Relaxed structures: C18H16N4O2

Hydrostatic pressure was applied to C18H16N4O2. The atoms and the lattice relaxed at each pressure.

C18H16N4O2 (P-1), relaxed in r2SCAN+D3(BJ) (doubtful):
{"group": "P-1", "cell": {"a": 5.269, "b": 7.116, "c": 10.333, "alpha": 71.85, "beta": 75.7, "gamma": 82.76}, "sites": [["C", "2i", 0.0138, 0.687, 0.8854], ["C", "2i", 0.0408, 0.9696, 0.6996], ["C", "2i", 0.0519, 0.5063, 0.1324], ["C", "2i", 0.0907, 0.729, 0.4488], ["C", "2i", 0.0989, 0.1228, 0.573], ["C", "2i", 0.1796, 0.647, 0.994], ["C", "2i", 0.2, 0.0319, 0.1956], ["C", "2i", 0.3299, 0.7239, 0.3463], ["C", "2i", 0.3863, 0.8679, 0.2221], ["H", "2i", 0.0631, 0.6112, 0.5461], ["H", "2i", 0.1318, 0.427, 0.8205], ["H", "2i", 0.1842, 0.4707, 0.2042], ["H", "2i", 0.2119, 0.7868, 0.0085], ["H", "2i", 0.2809, 0.1189, 0.497], ["H", "2i", 0.3699, 0.5862, 0.9503], ["H", "2i", 0.4372, 0.1397, 0.8569], ["H", "2i", 0.4674, 0.5976, 0.3691], ["N", "2i", 0.1762, 0.8009, 0.7461], ["N", "2i", 0.2171, 0.1897, 0.0872], ["O", "2i", 0.3935, 0.7351, 0.6895]]}

C18H16N4O2 (P-1), relaxed in rVV10:
{"group": "P-1", "cell": {"a": 5.258, "b": 7.12, "c": 10.28, "alpha": 72.56, "beta": 75.77, "gamma": 82.45}, "sites": [["C", "2i", 0.0143, 0.6875, 0.8855], ["C", "2i", 0.0428, 0.9714, 0.6993], ["C", "2i", 0.0499, 0.5062, 0.1348], ["C", "2i", 0.0915, 0.7266, 0.4488], ["C", "2i", 0.1008, 0.1245, 0.5729], ["C", "2i", 0.178, 0.6481, 0.9967], ["C", "2i", 0.2014, 0.0289, 0.196], ["C", "2i", 0.3334, 0.72, 0.3462], ["C", "2i", 0.3899, 0.864, 0.222], ["H", "2i", 0.0636, 0.6092, 0.5463], ["H", "2i", 0.1361, 0.4266, 0.8171], ["H", "2i", 0.183, 0.4704, 0.2075], ["H", "2i", 0.206, 0.7886, 0.0135], ["H", "2i", 0.2853, 0.1207, 0.4965], ["H", "2i", 0.3727, 0.5886, 0.9533], ["H", "2i", 0.4322, 0.1442, 0.8579], ["H", "2i", 0.4722, 0.5927, 0.3686], ["N", "2i", 0.1803, 0.8016, 0.7455], ["N", "2i", 0.2197, 0.187, 0.0875], ["O", "2i", 0.4021, 0.7342, 0.6876]]}

C18H16N4O2 (P-1), relaxed in HSE06+D3(BJ):
{"group": "P-1", "cell": {"a": 5.331, "b": 7.192, "c": 10.39, "alpha": 104.75, "beta": 103.84, "gamma": 98.06}, "sites": [["C", "2i", 0.0985, 0.6855, 0.1149], ["C", "2i", 0.172, 0.3575, 0.99], ["C", "2i", 0.183, 0.4953, 0.1292], ["C", "2i", 0.2547, 0.9652, 0.299], ["C", "2i", 0.3233, 0.1185, 0.4258], ["C", "2i", 0.3412, 0.7249, 0.6605], ["C", "2i", 0.3855, 0.9664, 0.192], ["C", "2i", 0.4078, 0.8674, 0.784], ["C", "2i", 0.4726, 0.7324, 0.5554], ["H", "2i", 0.0505, 0.4263, 0.1773], ["H", "2i", 0.1863, 0.597, 0.6397], ["H", "2i", 0.2206, 0.2197, 0.0025], ["H", "2i", 0.2211, 0.1144, 0.5036], ["H", "2i", 0.3144, 0.8578, 0.8646], ["H", "2i", 0.3148, 0.4209, 0.9452], ["H", "2i", 0.3839, 0.5323, 0.1985], ["H", "2i", 0.4038, 0.6144, 0.4587], ["N", "2i", 0.0786, 0.797, 0.2543], ["N", "2i", 0.2958, 0.8099, 0.0849], ["O", "2i", 0.0773, 0.2701, 0.6881]]}

C18H16N4O2 (P-1), at 2 GPa, relaxed in r2SCAN+D3(BJ) (doubtful):
{"group": "P-1", "cell": {"a": 5.091, "b": 6.772, "c": 9.907, "alpha": 73.77, "beta": 77.13, "gamma": 83.33}, "sites": [["C", "2i", 0.0123, 0.6928, 0.8854], ["C", "2i", 0.0338, 0.9825, 0.6971], ["C", "2i", 0.0493, 0.5091, 0.1392], ["C", "2i", 0.089, 0.1385, 0.568], ["C", "2i", 0.1136, 0.7146, 0.457], ["C", "2i", 0.1786, 0.6557, 0.0006], ["C", "2i", 0.2159, 0.0212, 0.1985], ["C", "2i", 0.3615, 0.7112, 0.3547], ["C", "2i", 0.4146, 0.8569, 0.2277], ["H", "2i", 0.0897, 0.5959, 0.5567], ["H", "2i", 0.1416, 0.4235, 0.8128], ["H", "2i", 0.1851, 0.4735, 0.2149], ["H", "2i", 0.2054, 0.8027, 0.0188], ["H", "2i", 0.2778, 0.1357, 0.4921], ["H", "2i", 0.3774, 0.5961, 0.9572], ["H", "2i", 0.4032, 0.1485, 0.8523], ["H", "2i", 0.4921, 0.4158, 0.6202], ["N", "2i", 0.1781, 0.811, 0.7459], ["N", "2i", 0.2287, 0.182, 0.0878], ["O", "2i", 0.4044, 0.7439, 0.6897]]}

C18H16N4O2 (P-1), at 2 GPa, relaxed in rVV10:
{"group": "P-1", "cell": {"a": 5.085, "b": 6.82, "c": 9.924, "alpha": 74.02, "beta": 77.18, "gamma": 83.03}, "sites": [["C", "2i", 0.0123, 0.6929, 0.8854], ["C", "2i", 0.0347, 0.9835, 0.6969], ["C", "2i", 0.0474, 0.5086, 0.1407], ["C", "2i", 0.0898, 0.1394, 0.5681], ["C", "2i", 0.1148, 0.713, 0.4567], ["C", "2i", 0.1764, 0.6567, 0.0027], ["C", "2i", 0.2177, 0.0195, 0.1991], ["C", "2i", 0.3647, 0.7088, 0.3546], ["C", "2i", 0.418, 0.8547, 0.2279], ["H", "2i", 0.0905, 0.5944, 0.5564], ["H", "2i", 0.146, 0.4246, 0.8109], ["H", "2i", 0.184, 0.4731, 0.217], ["H", "2i", 0.1978, 0.8039, 0.0225], ["H", "2i", 0.2805, 0.1368, 0.4922], ["H", "2i", 0.3798, 0.5998, 0.9603], ["H", "2i", 0.3988, 0.151, 0.8527], ["H", "2i", 0.488, 0.419, 0.6207], ["N", "2i", 0.181, 0.8117, 0.7456], ["N", "2i", 0.2317, 0.1807, 0.0885], ["O", "2i", 0.4116, 0.7438, 0.6884]]}

C18H16N4O2 (P-1), at 2 GPa, relaxed in HSE06+D3(BJ):
{"group": "P-1", "cell": {"a": 5.101, "b": 6.808, "c": 9.957, "alpha": 73.21, "beta": 76.52, "gamma": 83.04}, "sites": [["C", "2i", 0.0135, 0.6926, 0.8849], ["C", "2i", 0.0354, 0.9806, 0.6975], ["C", "2i", 0.0493, 0.5076, 0.1378], ["C", "2i", 0.0909, 0.1373, 0.5677], ["C", "2i", 0.1097, 0.7157, 0.4558], ["C", "2i", 0.1785, 0.6542, 0.9991], ["C", "2i", 0.2139, 0.0222, 0.1971], ["C", "2i", 0.3574, 0.7114, 0.3521], ["C", "2i", 0.4113, 0.8564, 0.2254], ["H", "2i", 0.0856, 0.5962, 0.5554], ["H", "2i", 0.141, 0.4249, 0.8137], ["H", "2i", 0.1849, 0.4718, 0.2127], ["H", "2i", 0.205, 0.8001, 0.0171], ["H", "2i", 0.2796, 0.1353, 0.4911], ["H", "2i", 0.3776, 0.5952, 0.9554], ["H", "2i", 0.4077, 0.1503, 0.8556], ["H", "2i", 0.4983, 0.417, 0.6237], ["N", "2i", 0.1774, 0.81, 0.7457], ["N", "2i", 0.2266, 0.1823, 0.0873], ["O", "2i", 0.4019, 0.7425, 0.6895]]}

C18H16N4O2 (P-1), at 4 GPa, relaxed in r2SCAN+D3(BJ):
{"group": "P-1", "cell": {"a": 4.988, "b": 6.616, "c": 9.694, "alpha": 74.88, "beta": 77.63, "gamma": 83.64}, "sites": [["C", "2i", 0.0119, 0.6947, 0.8853], ["C", "2i", 0.0325, 0.9866, 0.696], ["C", "2i", 0.0508, 0.5109, 0.1423], ["C", "2i", 0.0882, 0.1435, 0.5656], ["C", "2i", 0.12, 0.7095, 0.4603], ["C", "2i", 0.1808, 0.6588, 0.0028], ["C", "2i", 0.2225, 0.0171, 0.1995], ["C", "2i", 0.3734, 0.7064, 0.358], ["C", "2i", 0.4267, 0.8525, 0.2297], ["H", "2i", 0.0962, 0.5905, 0.5612], ["H", "2i", 0.1433, 0.4208, 0.8083], ["H", "2i", 0.1903, 0.475, 0.219], ["H", "2i", 0.208, 0.8094, 0.0219], ["H", "2i", 0.2808, 0.1404, 0.4895], ["H", "2i", 0.3832, 0.5986, 0.9585], ["H", "2i", 0.3877, 0.1524, 0.8511], ["H", "2i", 0.4764, 0.4212, 0.6161], ["N", "2i", 0.1802, 0.8137, 0.7456], ["N", "2i", 0.234, 0.1786, 0.0874], ["O", "2i", 0.4115, 0.7451, 0.6892]]}

C18H16N4O2 (P-1), at 4 GPa, relaxed in rVV10:
{"group": "P-1", "cell": {"a": 4.984, "b": 6.668, "c": 9.744, "alpha": 74.94, "beta": 77.7, "gamma": 83.52}, "sites": [["C", "2i", 0.0124, 0.6949, 0.8854], ["C", "2i", 0.0337, 0.9877, 0.6957], ["C", "2i", 0.0504, 0.5101, 0.1429], ["C", "2i", 0.089, 0.144, 0.5655], ["C", "2i", 0.1205, 0.7083, 0.4603], ["C", "2i", 0.1801, 0.6596, 0.0041], ["C", "2i", 0.2228, 0.0152, 0.1999], ["C", "2i", 0.3747, 0.704, 0.3578], ["C", "2i", 0.4278, 0.8501, 0.2296], ["H", "2i", 0.0965, 0.5897, 0.5612], ["H", "2i", 0.1451, 0.4219, 0.8071], ["H", "2i", 0.1913, 0.4739, 0.2198], ["H", "2i", 0.2031, 0.8101, 0.0244], ["H", "2i", 0.283, 0.1408, 0.4892], ["H", "2i", 0.3863, 0.1555, 0.8519], ["H", "2i", 0.3864, 0.602, 0.9607], ["H", "2i", 0.4748, 0.4245, 0.6168], ["N", "2i", 0.1829, 0.8144, 0.7452], ["N", "2i", 0.2354, 0.1771, 0.0878], ["O", "2i", 0.4176, 0.7451, 0.6878]]}

C18H16N4O2 (P-1), at 4 GPa, relaxed in HSE06+D3(BJ):
{"group": "P-1", "cell": {"a": 4.988, "b": 6.639, "c": 9.712, "alpha": 74.48, "beta": 77.23, "gamma": 83.48}, "sites": [["C", "2i", 0.0133, 0.6946, 0.8849], ["C", "2i", 0.0343, 0.985, 0.6962], ["C", "2i", 0.0504, 0.5096, 0.1414], ["C", "2i", 0.0901, 0.1426, 0.5652], ["C", "2i", 0.1164, 0.7105, 0.4597], ["C", "2i", 0.1807, 0.6578, 0.002], ["C", "2i", 0.2206, 0.0179, 0.1983], ["C", "2i", 0.3698, 0.7065, 0.356], ["C", "2i", 0.4238, 0.8519, 0.2279], ["H", "2i", 0.0925, 0.5907, 0.5605], ["H", "2i", 0.1434, 0.4219, 0.8088], ["H", "2i", 0.1896, 0.4736, 0.2177], ["H", "2i", 0.2071, 0.8073, 0.0214], ["H", "2i", 0.2828, 0.1401, 0.4883], ["H", "2i", 0.3837, 0.5984, 0.9577], ["H", "2i", 0.3915, 0.1543, 0.8537], ["H", "2i", 0.4819, 0.4226, 0.6188], ["N", "2i", 0.1798, 0.8129, 0.7453], ["N", "2i", 0.232, 0.1789, 0.0872], ["O", "2i", 0.4094, 0.744, 0.6891]]}

C18H16N4O2 (P-1), at 6 GPa, relaxed in r2SCAN+D3(BJ):
{"group": "P-1", "cell": {"a": 4.916, "b": 6.496, "c": 9.561, "alpha": 75.75, "beta": 77.85, "gamma": 83.94}, "sites": [["C", "2i", 0.0123, 0.6956, 0.8853], ["C", "2i", 0.0336, 0.9889, 0.6952], ["C", "2i", 0.0533, 0.5127, 0.1438], ["C", "2i", 0.0902, 0.1456, 0.564], ["C", "2i", 0.1214, 0.7072, 0.4628], ["C", "2i", 0.184, 0.6608, 0.0035], ["C", "2i", 0.225, 0.014, 0.1999], ["C", "2i", 0.3788, 0.7036, 0.3605], ["C", "2i", 0.4326, 0.8491, 0.231], ["H", "2i", 0.097, 0.5888, 0.5647], ["H", "2i", 0.142, 0.4173, 0.8052], ["H", "2i", 0.1963, 0.4763, 0.2205], ["H", "2i", 0.2135, 0.8142, 0.0224], ["H", "2i", 0.2856, 0.1415, 0.4875], ["H", "2i", 0.3791, 0.1558, 0.8503], ["H", "2i", 0.3881, 0.5989, 0.958], ["H", "2i", 0.4683, 0.4241, 0.6128], ["N", "2i", 0.1827, 0.8145, 0.7453], ["N", "2i", 0.2363, 0.1756, 0.0868], ["O", "2i", 0.4171, 0.744, 0.6888]]}

C18H16N4O2 (P-1), at 6 GPa, relaxed in rVV10:
{"group": "P-1", "cell": {"a": 4.91, "b": 6.594, "c": 9.556, "alpha": 75.9, "beta": 78.14, "gamma": 83.52}, "sites": [["C", "2i", 0.0118, 0.6948, 0.8853], ["C", "2i", 0.0343, 0.9883, 0.6956], ["C", "2i", 0.05, 0.5114, 0.146], ["C", "2i", 0.0916, 0.1448, 0.565], ["C", "2i", 0.1209, 0.7068, 0.4616], ["C", "2i", 0.18, 0.661, 0.0069], ["C", "2i", 0.2269, 0.0142, 0.2005], ["C", "2i", 0.3801, 0.7022, 0.3597], ["C", "2i", 0.4352, 0.8486, 0.2311], ["H", "2i", 0.0957, 0.5881, 0.5631], ["H", "2i", 0.1484, 0.4203, 0.803], ["H", "2i", 0.1934, 0.4752, 0.2241], ["H", "2i", 0.2008, 0.8134, 0.0284], ["H", "2i", 0.2887, 0.1408, 0.4887], ["H", "2i", 0.3755, 0.1567, 0.8504], ["H", "2i", 0.39, 0.6039, 0.9633], ["H", "2i", 0.4671, 0.4267, 0.6141], ["N", "2i", 0.1851, 0.8139, 0.7454], ["N", "2i", 0.24, 0.1761, 0.0879], ["O", "2i", 0.4235, 0.7429, 0.688]]}

C18H16N4O2 (P-1), at 6 GPa, relaxed in HSE06+D3(BJ):
{"group": "P-1", "cell": {"a": 4.907, "b": 6.519, "c": 9.562, "alpha": 75.37, "beta": 77.63, "gamma": 83.82}, "sites": [["C", "2i", 0.0135, 0.6957, 0.885], ["C", "2i", 0.035, 0.9876, 0.6954], ["C", "2i", 0.053, 0.511, 0.1434], ["C", "2i", 0.0917, 0.145, 0.5634], ["C", "2i", 0.1185, 0.7077, 0.4624], ["C", "2i", 0.1838, 0.6599, 0.0033], ["C", "2i", 0.2237, 0.0147, 0.199], ["C", "2i", 0.376, 0.7032, 0.3588], ["C", "2i", 0.4307, 0.8483, 0.2296], ["H", "2i", 0.0943, 0.5884, 0.5642], ["H", "2i", 0.1422, 0.4192, 0.8052], ["H", "2i", 0.1962, 0.4742, 0.2199], ["H", "2i", 0.212, 0.8122, 0.023], ["H", "2i", 0.2873, 0.1417, 0.4863], ["H", "2i", 0.382, 0.158, 0.8526], ["H", "2i", 0.3891, 0.5995, 0.958], ["H", "2i", 0.473, 0.4263, 0.6151], ["N", "2i", 0.1824, 0.8141, 0.7453], ["N", "2i", 0.2346, 0.1758, 0.0867], ["O", "2i", 0.4152, 0.7434, 0.6889]]}
